Relaxed structures: ZrGeSi2O8

Biaxial strain was applied to ZrGeSi2O8 in the (001) plane. Positive strain is tensile. The atoms and the rest of the lattice relaxed, so that the only stress is the imposed one.

ZrGeSi2O8 (I-4), unstable to distortion according to a learned potential, relaxed in PBEsol (VASP):
{"group": "I-4", "cell": {"a": 4.581, "c": 10.752}, "sites": [["Ge", "2d", 0, 0.5, 0.75], ["O", "8g", 0.1824, 0.2469, 0.9213], ["O", "8g", 0.1874, 0.7743, 0.3201], ["Si", "2a", 0, 0, 0], ["Si", "2c", 0, 0.5, 0.25], ["Zr", "2b", 0, 0, 0.5]]}

ZrGeSi2O8 (I-4), -0.75% biaxial strain in the (001) plane, relaxed in PBEsol (VASP):
{"group": "I-4", "cell": {"a": 4.547, "c": 10.859}, "sites": [["Ge", "2d", 0, 0.5, 0.75], ["O", "8g", 0.1846, 0.245, 0.9213], ["O", "8g", 0.1889, 0.7749, 0.3196], ["Si", "2a", 0, 0, 0], ["Si", "2c", 0, 0.5, 0.25], ["Zr", "2b", 0, 0, 0.5]]}

ZrGeSi2O8 (I-4), +0.75% biaxial strain in the (001) plane, relaxed in PBEsol (VASP):
{"group": "I-4", "cell": {"a": 4.615, "c": 10.652}, "sites": [["Ge", "2d", 0, 0.5, 0.75], ["O", "8g", 0.1801, 0.2488, 0.9214], ["O", "8g", 0.1858, 0.7736, 0.3206], ["Si", "2a", 0, 0, 0], ["Si", "2c", 0, 0.5, 0.25], ["Zr", "2b", 0, 0, 0.5]]}

ZrGeSi2O8 (I-4), +1.5% biaxial strain in the (001) plane, relaxed in PBEsol (VASP):
{"group": "I-4", "cell": {"a": 4.65, "c": 10.557}, "sites": [["Ge", "2d", 0, 0.5, 0.75], ["O", "8g", 0.1775, 0.2509, 0.9215], ["O", "8g", 0.184, 0.7728, 0.3211], ["Si", "2a", 0, 0, 0], ["Si", "2c", 0, 0.5, 0.25], ["Zr", "2b", 0, 0, 0.5]]}

ZrGeSi2O8 (I-4), +1.5% biaxial strain in the (001) plane, other dimensions held, relaxed in PBEsol (VASP):
{"group": "I-4", "cell": {"a": 4.65, "c": 10.752}, "sites": [["Ge", "2d", 0, 0.5, 0.75], ["O", "8g", 0.1814, 0.2481, 0.9227], ["O", "8g", 0.1862, 0.7734, 0.3198], ["Si", "2a", 0, 0, 0], ["Si", "2c", 0, 0.5, 0.25], ["Zr", "2b", 0, 0, 0.5]]}
